Relaxed structures: Pt3Pd5

Biaxial strain was applied to Pt3Pd5 in the (001) plane. Positive strain is tensile. Indices refer to the conventional cell of the ordered crystal (Cmm2). On the cubic axes of the simpler crystal in which Pd and Pt aren't told apart, (001) is of the type {110}. The atoms and the rest of the lattice relaxed, so that the only stress is the imposed one.

Pt3Pd5 (Cmm2), -1% biaxial strain in the (001) plane, relaxed in PBEsol (VASP):
{"group": "Cmm2", "cell": {"a": 5.44, "b": 7.693, "c": 5.571}, "sites": [["Pd", "2a", 0, 0, 0.499], ["Pd", "2a", 0, 0, 0.9996], ["Pd", "2b", 0, 0.5, 0.5002], ["Pd", "4c", 0.25, 0.25, 0.7501], ["Pt", "2b", 0, 0.5, 0.0017], ["Pt", "4c", 0.25, 0.25, 0.2496]]}

Pt3Pd5 (Cmm2), +1% biaxial strain in the (001) plane, relaxed in PBEsol (VASP):
{"group": "Cmm2", "cell": {"a": 5.549, "b": 7.848, "c": 5.443}, "sites": [["Pd", "2a", 0, 0, 0.0002], ["Pd", "2a", 0, 0, 0.5015], ["Pd", "2b", 0, 0.5, 0.4997], ["Pd", "4c", 0.25, 0.25, 0.2498], ["Pt", "2b", 0, 0.5, 0.9976], ["Pt", "4c", 0.25, 0.25, 0.7507]]}

Pt3Pd5 (Cmm2), +2% biaxial strain in the (001) plane, relaxed in PBEsol (VASP):
{"group": "Cmm2", "cell": {"a": 5.604, "b": 7.926, "c": 5.396}, "sites": [["Pd", "2a", 0, 0, 0.0001], ["Pd", "2a", 0, 0, 0.5017], ["Pd", "2b", 0, 0.5, 0.4996], ["Pd", "4c", 0.25, 0.25, 0.2498], ["Pt", "2b", 0, 0.5, 0.9972], ["Pt", "4c", 0.25, 0.25, 0.7508]]}

Pt3Pd5 (Cmm2), +2% biaxial strain in the (001) plane, other dimensions held, relaxed in PBEsol (VASP):
{"group": "Cmm2", "cell": {"a": 5.604, "b": 7.926, "c": 5.5}, "sites": [["Pd", "2a", 0, 0, 0.5021], ["Pd", "2a", 0, 0, 0.9998], ["Pd", "2b", 0, 0.5, 0.5001], ["Pd", "4c", 0.25, 0.25, 0.2496], ["Pt", "2b", 0, 0.5, 0.9968], ["Pt", "4c", 0.25, 0.25, 0.7511]]}
